Crystal record: CdNTe3 (C2/m)

This crystal was derived from CdPTe3 (C2/m; itself made from ZnPS3 by substitution) by replacing P by N.

Method
PBE+D3(BJ): plane-wave DFT (Quantum ESPRESSO), gave the structure

Computing times, on virtual CPUs of a shared server
Method | k-points | One run
PBE+D3(BJ) (Quantum ESPRESSO) | 5×5×4 | 2 min on 4 CPUs
One run is the wall time to compute the 10-atom cell from scratch, at fixed geometry with those k-points, plus any analysis of its bands, orbitals and charges, which differs between methods.

A machine-learned potential finds that this structure, once disturbed, distorts and gains at least 36 meV per atom. The density of states is a broadened average over interpolated bands, and can be 20% or more from the value at the Fermi level itself.

Structure
The crystal is monoclinic (C2/m). Its primitive cell in extended XYZ format, in Å:
10
Lattice="-6.6839 0.1688 0.2046 3.4881 -5.7041 0.2046 0.8238 1.4269 6.4172" pbc="T T T"
N -2.459 -4.259 5.362
N 0.087 0.15 1.464
Cd -3.644 -1.587 0.205
Cd 0.448 -3.949 0.205
Te -0.443 -4.303 4.611
Te 1.133 -1.573 2.215
Te -2.06 -3.568 1.78
Te -0.312 -0.541 5.046
Te -1.929 0.194 2.215
Te -3.505 -2.535 4.611

Properties
Method | Formation energy (eV/atom) | Volume per atom (Å³) | Density of states at E_F (states/eV per atom)
PBE+D3(BJ) | 0.399 | 24.48 | 0.49

It has no band gap in PBE+D3(BJ), and the states at the Fermi level are mainly Te p. Local-orbital optB88-vdW in the program SIESTA has no result, as its relaxation didn't settle in 14 steps.

Stability
In PBE+D3(BJ) it is unstable against its elements.